Relaxed structures: CdZnSeTe

In CdZnSeTe, every Zn atom was replaced by Be, Sn or Hg. Each began in the structure of CdZnSeTe, and the atoms and the lattice relaxed within its symmetry.

CdZnSeTe (Pmm2), relaxed in LDA (VASP):
{"group": "Pmm2", "cell": {"a": 4.212, "b": 4.264, "c": 6.039}, "sites": [["Cd", "1a", 0, 0, 0.9808], ["Se", "1b", 0, 0.5, 0.7296], ["Te", "1c", 0.5, 0, 0.2733], ["Zn", "1d", 0.5, 0.5, 0.5164]]}

CdBeSeTe (Pmm2), relaxed in LDA (VASP):
{"group": "Pmm2", "cell": {"a": 3.99, "b": 4.074, "c": 5.942}, "sites": [["Be", "1d", 0.5, 0.5, 0.5171], ["Cd", "1a", 0, 0, 0.9798], ["Se", "1b", 0, 0.5, 0.7076], ["Te", "1c", 0.5, 0, 0.2955]]}

CdSnSeTe (Pmm2), unstable to distortion according to a learned potential, relaxed in LDA (VASP):
{"group": "Pmm2", "cell": {"a": 4.297, "b": 5.709, "c": 4.364}, "sites": [["Cd", "1a", 0, 0, 0.984], ["Se", "1c", 0.5, 0, 0.3592], ["Sn", "1d", 0.5, 0.5, 0.3418], ["Te", "1b", 0, 0.5, 0.815]]}

CdHgSeTe (Pmm2), relaxed in LDA (VASP):
{"group": "Pmm2", "cell": {"a": 4.426, "b": 4.431, "c": 6.221}, "sites": [["Cd", "1a", 0, 0, 0.9824], ["Hg", "1d", 0.5, 0.5, 0.5155], ["Se", "1b", 0, 0.5, 0.7536], ["Te", "1c", 0.5, 0, 0.2485]]}

CdSnSeTe (Pmm2), held on the lattice of CdZnSeTe, relaxed in LDA (VASP):
{"group": "Pmm2", "cell": {"a": 4.215, "b": 4.267, "c": 6.032}, "sites": [["Cd", "1a", 0, 0, 0.9727], ["Se", "1b", 0, 0.5, 0.7754], ["Sn", "1d", 0.5, 0.5, 0.5267], ["Te", "1c", 0.5, 0, 0.2253]]}
